Relaxed structures: K2NiBr5

One point defect at a time was put into K2NiBr5: Ni vacancy; K interstitial; H interstitial. The perfect cell has 32 atoms. Its lattice was held, and the atoms relaxed.

A neutral Ni vacancy in K2NiBr5 (I4mm), 32-atom cell, spin-polarized, relaxed in PBEsol:
{"group": "I4mm", "cell": {"a": 10.477, "c": 17.848}, "sites": [["Br", "2a", 0, 0, 0.101], ["Br", "2a", 0, 0, 0.4725], ["Br", "4b", 0, 0.5, 0.2212], ["Br", "8d", 0, 0.2221, 0.6252], ["Br", "8d", 0, 0.2517, 0.1177], ["Br", "8d", 0, 0.276, 0.8766], ["Br", "8d", 0, 0.2777, 0.371], ["K", "8c", 0.2367, 0.2367, 0.4961], ["K", "8c", 0.2472, 0.2472, 0.7476], ["Ni", "2a", 0, 0, 0.6083], ["Ni", "4b", 0, 0.5, 0.359]]}

A neutral Ni vacancy in K2NiBr5 (I4mm), 32-atom cell, spin-polarized, relaxed in r2SCAN (doubtful):
{"group": "I4mm", "cell": {"a": 10.621, "c": 18.308}, "sites": [["Br", "2a", 0, 0, 0.1023], ["Br", "2a", 0, 0, 0.4808], ["Br", "4b", 0, 0.5, 0.2229], ["Br", "8d", 0, 0.2217, 0.6291], ["Br", "8d", 0, 0.244, 0.1135], ["Br", "8d", 0, 0.2712, 0.8795], ["Br", "8d", 0, 0.2723, 0.3664], ["K", "8c", 0.2317, 0.2317, 0.4915], ["K", "8c", 0.2444, 0.2444, 0.7519], ["Ni", "2a", 0, 0, 0.6126], ["Ni", "4b", 0, 0.5, 0.3552]]}

A neutral K interstitial in K2NiBr5 (I4mm), 32-atom cell, spin-polarized, relaxed in PBEsol:
33
Lattice="-7.4082 7.4082 0 7.4082 7.4082 0 0 -7.4082 -8.9242" pbc="T T T"
K 0.29 -3.704 -8.731
K 3.73 -0.292 -8.734
K -3.679 0.292 -8.734
K -0.292 3.704 -8.738
Br -0.02 0.029 -8.427
Br -0.02 7.379 -8.427
Br -2.055 -2.055 -6.776
Br 2.056 2.057 -6.778
Br 5.353 2.055 -6.776
Br 2.056 5.352 -6.778
Ni -3.71 3.704 -6.457
Ni 3.705 3.704 -6.465
Br 2.051 -2.058 -6.171
Br -5.357 2.058 -6.171
Br -2.067 2.06 -6.13
Br -2.067 5.348 -6.13
K 3.688 0.357 -4.403
K 0.364 3.704 -4.393
K 7.057 3.704 -4.413
K 3.688 7.051 -4.403
Br 3.704 3.704 -4.02
K -3.696 3.704 -3.4
Br 1.644 1.642 -2.167
Br -5.738 5.741 -2.166
Br 1.644 5.766 -2.167
Br 5.769 5.768 -2.211
Br -1.639 9.048 -2.211
Br 1.67 9.076 -2.166
Br -1.666 1.67 -2.144
Br -1.666 5.738 -2.144
Ni 0 -0.002 -1.92
Ni 0 7.41 -1.92
Br -3.685 11.112 -0.011

A neutral K interstitial in K2NiBr5 (I4mm), 32-atom cell, spin-polarized, relaxed in r2SCAN (doubtful):
33
Lattice="-7.5104 7.5104 0 7.5104 7.5104 0 0 -7.5104 -9.1541" pbc="T T T"
Br -3.641 3.755 -9.119
K -0.307 3.755 -8.885
K 0.353 -3.755 -8.848
K 3.865 -0.36 -8.847
K -3.646 0.36 -8.847
Br -0.109 0.191 -8.737
Br -0.109 7.319 -8.737
Br 2.11 2.094 -6.971
Br 2.11 5.416 -6.971
Br -2.069 -2.084 -6.94
Br 5.442 2.084 -6.94
Ni -3.753 3.755 -6.728
Ni 3.778 3.755 -6.647
Br 2 -2.008 -6.331
Br -5.51 2.008 -6.331
Br -2.034 2.02 -6.107
Br -2.034 5.491 -6.107
K 7.227 3.755 -4.585
K 3.669 0.316 -4.546
K 0.349 3.755 -4.489
K 3.669 7.194 -4.546
Br 3.74 3.755 -4.197
K -3.706 3.755 -3.589
Br 5.843 5.877 -2.406
Br -1.667 9.144 -2.406
Br -5.837 5.812 -2.311
Br 1.673 9.209 -2.311
Br 1.649 1.644 -2.15
Br 1.649 5.867 -2.15
Br -1.699 1.707 -2.132
Br -1.699 5.804 -2.132
Ni -0.021 -0.013 -1.989
Ni -0.021 7.524 -1.989

A neutral H interstitial in K2NiBr5 (I4mm), 32-atom cell, spin-polarized, relaxed in PBEsol:
33
Lattice="-7.4082 7.4082 0 7.4082 7.4082 0 0 -7.4082 -8.9242" pbc="T T T"
K -3.6 0.077 -8.897
K -0.077 3.6 -8.897
Br -0.013 0.013 -8.505
Br -0.004 7.412 -8.547
Br 5.357 2.051 -6.883
Br -2.043 -2.066 -6.821
Br 2.066 2.043 -6.821
Br 2.06 5.348 -6.816
Br -5.356 2.07 -6.732
Br -2.07 5.356 -6.732
Br 2.04 -2.04 -6.614
Br -2.07 2.07 -6.61
Ni -3.721 3.721 -6.458
Ni 3.711 3.697 -6.525
K 3.803 0.167 -4.591
K 7.242 3.605 -4.591
K 0.192 3.709 -4.525
K 3.699 7.217 -4.525
Br 3.739 3.67 -4.106
Br -3.621 3.621 -3.924
H -4.609 4.609 -3.244
Br -1.565 1.565 -2.425
Br 1.719 1.568 -2.339
Br -1.607 5.733 -2.292
Br 1.686 5.723 -2.252
Br 5.84 5.689 -2.339
Br -1.616 9.025 -2.32
Br 1.676 9.015 -2.292
Ni 0.064 -0.064 -2.031
Br -5.636 5.636 -2.02
Ni 0.03 7.378 -1.992
K 0.065 3.677 -0.046
K 3.731 7.343 -0.046
